YNi2B2 (C2/c)

The starting structure is Materials Project mp-1079994.

Method
VASP relaxed the atoms and the lattice in PBE, with PBE PAW potentials (B, Ni_pv, Y_sv), a 520 eV cutoff, Gaussian smearing of 0.1 eV and 7×7×5 k-points along the computed cell's own vectors. The spins are collinear and spin–orbit coupling is left out, so no moment has an orbital part. An atom's moment is the part within a sphere round it, so the atoms' moments needn't add up to the cell's.

Computing times, on virtual CPUs of a shared server
Method | k-points | Work | Runs | Total CPU time
PBE (VASP) | 7×7×5 | 1 cell of 10 atoms, relaxed | 6 | 3.2 h
A total includes any relaxation, mostly from another method's geometry, and further runs for band edges, spin states, other properties or references, whose cells and meshes can differ.

The PBE formation energy is against the pure elements, each relaxed by the same method, and has no fitted corrections. In a test on known compounds, such values lay typically 0.05 eV per atom from measured enthalpies, and over 0.18 in one case of ten. It doesn't show whether the crystal is stable against other compounds.

Structure
The crystal is monoclinic (C2/c). Its 10-atom cell in POSCAR format:
YNi2B2
1.0
4.1962 -2.6383 -0.0061
4.1962 2.6383 -0.0061
-4.1051 0 5.4796
B Ni Y
4 4 2
Direct
0.8452 0.4953 0.0242
0.5047 0.1548 0.4758
0.1548 0.5047 0.9758
0.4953 0.8452 0.5242
0.5327 0.7208 0.2003
0.2792 0.4673 0.2997
0.4673 0.2792 0.7997
0.7208 0.5327 0.7003
0.8831 0.1169 0.25
0.1169 0.8831 0.75

Spin moments in μB, in the same order of atoms:
PBE: 0.00 0.00 0.00 0.00 0.00 0.00 0.00 0.00 0.00 0.00

Results
Property | Method and value
Net spin moment of the 10-atom cell | PBE gives 0.00 μB
Formation energy | PBE gives −0.567 eV/atom
Volume | PBE gives 12.12 Å³ per atom

In PBE the state given has no atom with a moment of 0.1 μB or more, and no gap or one of under 0.1 eV. Its spins started with sizes of 1.5 μB on Ni. The crystal was first relaxed from a start with parallel spins, and two other patterns of signs were then tried at that geometry. Both ended with much the same moments as the first. An order that wasn't tried may lie lower. The relaxation kept the symmetry of the atoms and their starting spins. Any distortions of under 0.02 Å were then averaged out.